Relaxed structures: RhPtGe2

Films of RhPtGe2 were cut with (010) or (100) faces. Each has the bulk's composition, and bare surfaces. Indices refer to the conventional cell of the ordered crystal (Pmn21). The in-plane lattice was held at the bulk's, and all atoms relaxed.

The (100) surface of RhPtGe2 (Pmn21), 9.1 Å film, relaxed in r2SCAN:
20
Lattice="5.5557 0 0 0 6.2405 0 0 0 20.2457" pbc="T T F"
Ge 2.438 1.479 6.487
Ge 5.213 5.36 6.517
Rh 4.226 3.172 6.693
Pt 1.463 3.705 6.653
Rh 1.37 0.079 8.238
Pt 4.135 0.608 8.245
Ge 0.305 2.376 8.326
Ge 3.103 4.513 8.327
Ge 2.429 1.348 10.123
Rh 4.134 3.139 10.123
Pt 1.372 3.778 10.123
Ge 5.231 5.553 10.123
Ge 0.305 2.376 11.92
Ge 3.103 4.513 11.918
Rh 1.37 0.079 12.008
Pt 4.135 0.608 12
Rh 4.226 3.172 13.553
Pt 1.463 3.705 13.593
Ge 5.213 5.36 13.729
Ge 2.438 1.479 13.758

The (100) surface of RhPtGe2 (Pmn21), 9.1 Å film, relaxed in PBEsol:
20
Lattice="5.5317 0 0 0 6.1935 0 0 0 20.2457" pbc="T T F"
Ge 2.417 1.456 6.492
Ge 5.176 5.333 6.52
Rh 4.211 3.133 6.697
Pt 1.461 3.694 6.651
Rh 1.353 0.06 8.243
Pt 4.107 0.619 8.254
Ge 0.315 2.367 8.338
Ge 3.1 4.472 8.338
Ge 2.412 1.325 10.123
Rh 4.136 3.092 10.123
Pt 1.387 3.77 10.123
Ge 5.208 5.522 10.123
Ge 0.315 2.367 11.908
Ge 3.1 4.472 11.908
Rh 1.353 0.06 12.003
Pt 4.107 0.619 11.992
Rh 4.211 3.133 13.549
Pt 1.461 3.694 13.594
Ge 5.176 5.333 13.726
Ge 2.417 1.456 13.754
